Relaxed structures: Ba2CuO3

Biaxial strain was applied to Ba2CuO3 in the (001) plane. Positive strain is tensile. The atoms and the rest of the lattice relaxed, so that the only stress is the imposed one.

Ba2CuO3 (Immm), relaxed in LDA (Quantum ESPRESSO):
{"group": "Immm", "cell": {"a": 3.75, "b": 4.046, "c": 12.821}, "sites": [["Ba", "4i", 0, 0, 0.3542], ["Cu", "2a", 0, 0, 0], ["O", "2d", 0, 0.5, 0], ["O", "4i", 0, 0, 0.1471]]}

Ba2CuO3 (Immm), relaxed in GAM (VASP):
{"group": "Immm", "cell": {"a": 3.857, "b": 4.221, "c": 13.346}, "sites": [["Ba", "4i", 0, 0, 0.3543], ["Cu", "2a", 0, 0, 0], ["O", "2d", 0, 0.5, 0], ["O", "4i", 0, 0, 0.1494]]}

Ba2CuO3 (Immm), relaxed in SCAN (VASP):
{"group": "Immm", "cell": {"a": 3.797, "b": 4.109, "c": 13.036}, "sites": [["Ba", "4i", 0, 0, 0.3546], ["Cu", "2a", 0, 0, 0], ["O", "2d", 0, 0.5, 0], ["O", "4i", 0, 0, 0.1469]]}

Ba2CuO3 (Immm), +1.2% biaxial strain in the (001) plane, relaxed in r2SCAN (VASP):
{"group": "Immm", "cell": {"a": 3.843, "b": 4.165, "c": 12.952}, "sites": [["Ba", "4i", 0, 0, 0.3547], ["Cu", "2a", 0, 0, 0], ["O", "2d", 0, 0.5, 0], ["O", "4i", 0, 0, 0.1477]]}

Ba2CuO3 (Immm), +1.2% biaxial strain in the (001) plane, relaxed in PBEsol (VASP):
{"group": "Immm", "cell": {"a": 3.808, "b": 4.136, "c": 12.806}, "sites": [["Ba", "4i", 0, 0, 0.3545], ["Cu", "2a", 0, 0, 0], ["O", "2d", 0, 0.5, 0], ["O", "4i", 0, 0, 0.1485]]}

Ba2CuO3 (Immm), +1.2% biaxial strain in the (001) plane, relaxed in LDA (Quantum ESPRESSO):
{"group": "Immm", "cell": {"a": 3.795, "b": 4.094, "c": 12.714}, "sites": [["Ba", "4i", 0, 0, 0.3544], ["Cu", "2a", 0, 0, 0], ["O", "2d", 0, 0.5, 0], ["O", "4i", 0, 0, 0.1476]]}

Ba2CuO3 (Immm), +1.2% biaxial strain in the (001) plane, relaxed in SCAN (VASP):
{"group": "Immm", "cell": {"a": 3.843, "b": 4.158, "c": 12.932}, "sites": [["Ba", "4i", 0, 0, 0.3547], ["Cu", "2a", 0, 0, 0], ["O", "2d", 0, 0.5, 0], ["O", "4i", 0, 0, 0.1474]]}

Ba2CuO3 (Immm), +2.4% biaxial strain in the (001) plane, relaxed in r2SCAN (VASP):
{"group": "Immm", "cell": {"a": 3.889, "b": 4.215, "c": 12.844}, "sites": [["Ba", "4i", 0, 0, 0.3548], ["Cu", "2a", 0, 0, 0], ["O", "2d", 0, 0.5, 0], ["O", "4i", 0, 0, 0.1482]]}

Ba2CuO3 (Immm), +2.4% biaxial strain in the (001) plane, relaxed in PBEsol (VASP):
{"group": "Immm", "cell": {"a": 3.853, "b": 4.185, "c": 12.701}, "sites": [["Ba", "4i", 0, 0, 0.3546], ["Cu", "2a", 0, 0, 0], ["O", "2d", 0, 0.5, 0], ["O", "4i", 0, 0, 0.1491]]}

Ba2CuO3 (Immm), +2.4% biaxial strain in the (001) plane, relaxed in LDA (Quantum ESPRESSO):
{"group": "Immm", "cell": {"a": 3.84, "b": 4.143, "c": 12.613}, "sites": [["Ba", "4i", 0, 0, 0.3546], ["Cu", "2a", 0, 0, 0], ["O", "2d", 0, 0.5, 0], ["O", "4i", 0, 0, 0.1481]]}

Ba2CuO3 (Immm), +2.4% biaxial strain in the (001) plane, relaxed in SCAN (VASP):
{"group": "Immm", "cell": {"a": 3.888, "b": 4.208, "c": 12.822}, "sites": [["Ba", "4i", 0, 0, 0.3548], ["Cu", "2a", 0, 0, 0], ["O", "2d", 0, 0.5, 0], ["O", "4i", 0, 0, 0.1479]]}

Ba2CuO3 (Immm), +3.6% biaxial strain in the (001) plane, relaxed in r2SCAN (VASP):
{"group": "Immm", "cell": {"a": 3.934, "b": 4.264, "c": 12.743}, "sites": [["Ba", "4i", 0, 0, 0.3549], ["Cu", "2a", 0, 0, 0], ["O", "2d", 0, 0.5, 0], ["O", "4i", 0, 0, 0.1487]]}

Ba2CuO3 (Immm), +3.6% biaxial strain in the (001) plane, relaxed in PBEsol (VASP):
{"group": "Immm", "cell": {"a": 3.899, "b": 4.234, "c": 12.602}, "sites": [["Ba", "4i", 0, 0, 0.3547], ["Cu", "2a", 0, 0, 0], ["O", "2d", 0, 0.5, 0], ["O", "4i", 0, 0, 0.1496]]}

Ba2CuO3 (Immm), +3.6% biaxial strain in the (001) plane, relaxed in LDA (Quantum ESPRESSO):
{"group": "Immm", "cell": {"a": 3.885, "b": 4.191, "c": 12.518}, "sites": [["Ba", "4i", 0, 0, 0.3548], ["Cu", "2a", 0, 0, 0], ["O", "2d", 0, 0.5, 0], ["O", "4i", 0, 0, 0.1486]]}

Ba2CuO3 (Immm), +3.6% biaxial strain in the (001) plane, relaxed in GAM (VASP):
{"group": "Immm", "cell": {"a": 3.995, "b": 4.374, "c": 13.003}, "sites": [["Ba", "4i", 0, 0, 0.3541], ["Cu", "2a", 0, 0, 0], ["O", "2d", 0, 0.5, 0], ["O", "4i", 0, 0, 0.1506]]}

Ba2CuO3 (Immm), +3.6% biaxial strain in the (001) plane, relaxed in SCAN (VASP):
{"group": "Immm", "cell": {"a": 3.934, "b": 4.257, "c": 12.712}, "sites": [["Ba", "4i", 0, 0, 0.3549], ["Cu", "2a", 0, 0, 0], ["O", "2d", 0, 0.5, 0], ["O", "4i", 0, 0, 0.1486]]}

Ba2CuO3 (Immm), +3.6% biaxial strain in the (001) plane, other dimensions held, relaxed in r2SCAN (VASP):
{"group": "Immm", "cell": {"a": 3.934, "b": 4.264, "c": 13.069}, "sites": [["Ba", "4i", 0, 0, 0.3555], ["Cu", "2a", 0, 0, 0], ["O", "2d", 0, 0.5, 0], ["O", "4i", 0, 0, 0.1468]]}

Ba2CuO3 (Immm), +3.6% biaxial strain in the (001) plane, other dimensions held, relaxed in PBEsol (VASP):
{"group": "Immm", "cell": {"a": 3.899, "b": 4.234, "c": 12.918}, "sites": [["Ba", "4i", 0, 0, 0.3552], ["Cu", "2a", 0, 0, 0], ["O", "2d", 0, 0.5, 0], ["O", "4i", 0, 0, 0.1477]]}

Ba2CuO3 (Immm), +3.6% biaxial strain in the (001) plane, other dimensions held, relaxed in LDA (Quantum ESPRESSO):
{"group": "Immm", "cell": {"a": 3.885, "b": 4.191, "c": 12.821}, "sites": [["Ba", "4i", 0, 0, 0.3551], ["Cu", "2a", 0, 0, 0], ["O", "2d", 0, 0.5, 0], ["O", "4i", 0, 0, 0.1468]]}

Ba2CuO3 (Immm), +3.6% biaxial strain in the (001) plane, other dimensions held, relaxed in SCAN (VASP):
{"group": "Immm", "cell": {"a": 3.934, "b": 4.257, "c": 13.037}, "sites": [["Ba", "4i", 0, 0, 0.3555], ["Cu", "2a", 0, 0, 0], ["O", "2d", 0, 0.5, 0], ["O", "4i", 0, 0, 0.1466]]}
